Tetragonal AgAlZr2O6 from first principles

This crystal was derived from AgAlTi2O6 (P4/mmm; itself made from PbZrO3 by substitution) by replacing Ti by Zr.

The geometry is from PBE (GPAW, 800 eV cutoff) under symmetry constraints. Values from the machine-learned potential MACE-MPA-0 follow a separate relaxation.

Computing times, on virtual CPUs of a shared server
Method | k-points | One run
PBE (GPAW) | 8×8×4 | 3.8 min on 4 CPUs
MACE-MPA-0 | n/a | under 1 s on 1 CPU
One run is the wall time to compute the 10-atom cell from scratch, at fixed geometry with those k-points, plus any analysis of its bands, orbitals and charges, which differs between methods.

A machine-learned potential finds that this structure, once disturbed, distorts and gains at least 645 meV per atom.

data_AgAlZr2O6
_symmetry_space_group_name_H-M 'P4/mmm'
_symmetry_Int_Tables_number 123
_cell_length_a 4.028
_cell_length_b 4.028
_cell_length_c 8.208
_cell_angle_alpha 90
_cell_angle_beta 90
_cell_angle_gamma 90
loop_
_atom_site_label
_atom_site_fract_x
_atom_site_fract_y
_atom_site_fract_z
O1 0 0 0
O2 0 0.5 0.1879
O3 0 0 0.5
Al1 0.5 0.5 0
Zr1 0 0 0.2408
Ag1 0.5 0.5 0.5

Formation energy (eV/atom): PBE gives −2.022
Volume per atom (Å³): PBE gives 13.32, MACE-MPA-0 gives 13.74

It has no band gap in PBE, and the states at the Fermi level are mainly O p.

At 0 K, MACE-MPA-0 finds it unstable, with imaginary vibration at the zone centre (down to 338i cm⁻¹).